Relaxed structures: GaSb

Biaxial strain was applied to GaSb in the (0001) plane. Positive strain is tensile. The atoms and the rest of the lattice relaxed, so that the only stress is the imposed one.

GaSb (P63mc), +1.2% biaxial strain in the (0001) plane, relaxed in PBEsol (GPAW):
{"group": "P6_3mc", "cell": {"a": 4.359, "c": 7.06}, "sites": [["Ga", "2b", "1/3", "2/3", 0.9987], ["Sb", "2b", "1/3", "2/3", 0.3753]]}

GaSb (P63mc), +2.4% biaxial strain in the (0001) plane, relaxed in PBEsol (GPAW):
{"group": "P6_3mc", "cell": {"a": 4.411, "c": 7.021}, "sites": [["Ga", "2b", "1/3", "2/3", 0.9973], ["Sb", "2b", "1/3", "2/3", 0.3767]]}

GaSb (P63mc), +3.6% biaxial strain in the (0001) plane, relaxed in PBEsol (GPAW):
{"group": "P6_3mc", "cell": {"a": 4.463, "c": 6.991}, "sites": [["Ga", "2b", "1/3", "2/3", 0.9962], ["Sb", "2b", "1/3", "2/3", 0.3778]]}

GaSb (P63mc), +3.6% biaxial strain in the (0001) plane, other dimensions held, relaxed in PBEsol (GPAW):
{"group": "P6_3mc", "cell": {"a": 4.463, "c": 7.095}, "sites": [["Ga", "2b", "1/3", "2/3", 0.9973], ["Sb", "2b", "1/3", "2/3", 0.3767]]}
